Relaxed structures: CrGaSe3

In CrGaSe3, one Cr atom in 6 was replaced by Ti, Ni or Pb. All runs used one cell of 30 atoms, in which the atoms and the lattice relaxed.

CrGaSe3 (Cc), spin-polarized, relaxed in r2SCAN+rVV10:
{"group": "Cc", "cell": {"a": 3.771, "b": 19.271, "c": 6.154, "beta": 90.02}, "sites": [["Cr", "4a", 0, 0.3287, 0.5642], ["Ga", "4a", 0.4999, 0.3801, 0.9987], ["Se", "4a", 0.0001, 0.2276, 0.2916], ["Se", "4a", 0.0001, 0.1069, 0.8787], ["Se", "4a", 0.4998, 0.0657, 0.3232]]}

CrGaSe3 (Cc), spin-polarized, relaxed in rVV10:
{"group": "Cc", "cell": {"a": 3.836, "b": 19.268, "c": 6.253, "beta": 90.03}, "sites": [["Cr", "4a", 0.0001, 0.329, 0.5635], ["Ga", "4a", 0.4999, 0.3819, 0.0005], ["Se", "4a", 0.0001, 0.2278, 0.2896], ["Se", "4a", 0.0002, 0.1052, 0.883], ["Se", "4a", 0.4997, 0.0636, 0.3197]]}

Ti substituting for Cr in CrGaSe3 (Cc), 1 in 6, spin-polarized, relaxed in r2SCAN+rVV10:
30
Lattice="-3.7646 0.0038 6.1838 -7.5272 -0.0026 -6.1826 5.6469 -9.6924 -0.0059" pbc="T T T"
Cr -3.774 -6.391 -5.778
Se -3.768 -8.415 -4.178
Se -7.564 -2.036 -3.886
Se -3.724 -2.044 -3.887
Ga -1.887 -7.367 -3.089
Ti -5.639 -3.304 -2.736
Cr -1.888 -3.336 -2.693
Se -7.535 -4.43 -1.256
Se 0 -4.419 -1.294
Se -3.756 -4.424 -1.241
Se -9.409 -1.288 -1.113
Se -1.893 -1.289 -1.119
Se -5.634 -1.213 -1.064
Se 1.883 -7.629 -0.755
Se -5.637 -7.608 -0.748
Se -1.89 -7.619 -0.747
Ga -7.505 -2.314 -0.043
Ga -3.774 -2.316 -0.01
Ga -0.009 -2.327 -0.038
Cr -3.756 -6.377 0.416
Cr 0.004 -6.383 0.391
Se -5.653 -5.288 1.816
Se -1.871 -5.288 1.815
Se 1.878 -5.294 1.774
Se -3.766 -8.408 2.012
Se 0.004 -8.406 2.003
Se -3.766 -2.099 2.341
Ga -1.878 -7.363 3.09
Ga 1.883 -7.369 3.094
Cr -1.878 -3.329 3.488

Ti substituting for Cr in CrGaSe3 (Cc), 1 in 6, spin-polarized, relaxed in rVV10:
30
Lattice="-3.8428 0.0003 6.2828 -7.6626 -0.0005 -6.2687 5.7525 -9.6804 -0.0077" pbc="T T T"
Cr -3.841 -6.374 -5.867
Se -3.839 -8.44 -4.256
Se -7.698 -2.018 -3.896
Se -3.795 -2.036 -3.915
Ga -1.919 -7.392 -3.122
Ti -5.719 -3.276 -2.767
Cr -1.911 -3.325 -2.731
Se -7.673 -4.432 -1.3
Se -3.82 -4.424 -1.275
Se 0.001 -4.424 -1.312
Se -9.592 -1.234 -1.139
Se -5.741 -1.162 -1.099
Se -1.922 -1.239 -1.141
Se -5.751 -7.629 -0.719
Se -1.929 -7.642 -0.726
Se 1.918 -7.648 -0.738
Ga -7.655 -2.278 -0.035
Ga -3.84 -2.274 0.003
Ga 0.002 -2.29 -0.022
Cr -3.832 -6.376 0.427
Cr -0.002 -6.385 0.396
Se -5.759 -5.278 1.839
Se -1.912 -5.281 1.832
Se 1.912 -5.277 1.799
Se -3.844 -8.447 2.029
Se -0.002 -8.447 2.022
Se -3.846 -2.062 2.406
Ga -1.919 -7.392 3.152
Ga 1.909 -7.402 3.155
Cr -1.929 -3.325 3.538

Ni substituting for Cr in CrGaSe3 (Cc), 1 in 6, spin-polarized, relaxed in r2SCAN+rVV10:
30
Lattice="-3.7789 -0.0458 6.1463 -7.5486 0.0396 -6.1406 5.6583 -9.5207 0.0686" pbc="T T T"
Cr -3.781 -6.197 -5.701
Se -3.786 -8.253 -4.11
Se -3.769 -2.017 -3.779
Se -7.546 -2.024 -3.749
Ga -1.882 -7.232 -3.05
Ni -5.658 -3.243 -2.673
Cr -1.888 -3.232 -2.635
Se -7.533 -4.353 -1.279
Se -3.794 -4.351 -1.283
Se -0.007 -4.321 -1.244
Se -5.661 -1.333 -1.135
Se -9.44 -1.227 -1.018
Se -1.896 -1.217 -1.028
Se -5.678 -7.493 -0.703
Se -1.874 -7.498 -0.712
Se 1.876 -7.468 -0.699
Ga -7.556 -2.313 0.033
Ga -3.768 -2.311 0.027
Ga -0.005 -2.256 0.052
Cr -3.773 -6.271 0.427
Cr -0.011 -6.244 0.441
Se -5.655 -5.198 1.828
Se -1.904 -5.195 1.829
Se 1.881 -5.14 1.857
Se -3.778 -8.324 2.02
Se 0.002 -8.287 2.025
Se -3.784 -2.032 2.366
Ga -1.903 -7.274 3.103
Ga 1.886 -7.233 3.109
Cr -1.897 -3.276 3.517

Ni substituting for Cr in CrGaSe3 (Cc), 1 in 6, spin-polarized, relaxed in rVV10:
30
Lattice="-3.8462 -0.047 6.2463 -7.6812 0.0411 -6.2393 5.7584 -9.5316 0.071" pbc="T T T"
Cr -3.847 -6.206 -5.793
Se -3.851 -8.302 -4.195
Se -7.687 -1.99 -3.783
Se -3.826 -1.985 -3.816
Ga -1.915 -7.273 -3.086
Ni -5.757 -3.236 -2.722
Cr -1.916 -3.23 -2.682
Se -7.673 -4.363 -1.309
Se -3.854 -4.362 -1.316
Se -0.008 -4.329 -1.274
Se -5.76 -1.295 -1.176
Se -9.607 -1.192 -1.055
Se -1.931 -1.181 -1.069
Se -5.778 -7.528 -0.685
Se -1.906 -7.537 -0.694
Se 1.909 -7.506 -0.679
Ga -7.686 -2.283 0.043
Ga -3.835 -2.284 0.036
Ga -0.008 -2.225 0.063
Cr -3.837 -6.283 0.434
Cr -0.013 -6.253 0.448
Se -5.755 -5.201 1.847
Se -1.938 -5.199 1.85
Se 1.914 -5.146 1.875
Se -3.846 -8.372 2.034
Se 0 -8.335 2.038
Se -3.85 -2.004 2.429
Ga -1.938 -7.317 3.168
Ga 1.919 -7.276 3.172
Cr -1.934 -3.275 3.571

Pb substituting for Cr in CrGaSe3 (Cc), 1 in 6, spin-polarized, relaxed in r2SCAN+rVV10:
30
Lattice="-3.8266 0.0791 6.2252 -7.6568 -0.0894 -6.2274 5.7327 -9.7714 -0.1334" pbc="T T T"
Cr -3.853 -6.553 -5.909
Se -3.829 -8.525 -4.242
Ga -1.931 -7.464 -3.166
Pb -5.738 -3.21 -2.917
Cr -1.874 -3.422 -2.792
Se -0.016 -4.5 -1.358
Se -7.803 -4.496 -1.284
Se -3.675 -4.471 -1.258
Se -1.923 -1.345 -1.231
Se -9.596 -1.386 -1.147
Se -5.716 -1.098 -0.95
Se -1.949 -7.691 -0.807
Se 1.917 -7.73 -0.828
Se -5.72 -7.649 -0.813
Ga -7.617 -2.358 -0.124
Ga -0.058 -2.397 -0.125
Ga -3.82 -2.335 -0.074
Cr -0.006 -6.496 0.307
Cr -3.81 -6.414 0.37
Se 1.888 -5.454 1.601
Se -5.757 -5.324 1.748
Se -1.895 -5.347 1.779
Se 0.003 -8.458 1.981
Se -3.845 -8.435 1.991
Se -7.343 -1.942 2.177
Se -0.339 -1.941 2.171
Se -3.816 -2.122 2.292
Ga -1.911 -7.423 3.049
Ga 1.91 -7.409 3.06
Cr -1.967 -3.349 3.46

Pb substituting for Cr in CrGaSe3 (Cc), 1 in 6, spin-polarized, relaxed in rVV10:
30
Lattice="-3.8987 0.0756 6.3259 -7.8009 -0.0843 -6.328 5.842 -9.7545 -0.1296" pbc="T T T"
Cr -3.933 -6.551 -6.019
Se -3.906 -8.549 -4.338
Ga -1.968 -7.484 -3.215
Pb -5.846 -3.198 -2.944
Cr -1.912 -3.405 -2.838
Se -0.016 -4.496 -1.394
Se -7.98 -4.498 -1.304
Se -3.712 -4.467 -1.27
Se -1.951 -1.295 -1.261
Se -9.773 -1.339 -1.17
Se -5.821 -1.02 -0.948
Se 1.953 -7.759 -0.826
Se -5.826 -7.668 -0.802
Se -1.987 -7.711 -0.801
Ga -0.057 -2.361 -0.102
Ga -7.755 -2.315 -0.102
Ga -3.889 -2.281 -0.053
Cr -0.003 -6.5 0.299
Cr -3.879 -6.408 0.369
Se 1.921 -5.452 1.59
Se -5.866 -5.309 1.76
Se -1.928 -5.337 1.796
Se -3.92 -8.471 1.993
Se 0.005 -8.488 1.987
Se -7.454 -1.9 2.249
Se -0.371 -1.896 2.241
Se -3.885 -2.089 2.374
Ga -1.949 -7.453 3.098
Ga 1.943 -7.426 3.117
Cr -1.999 -3.337 3.518
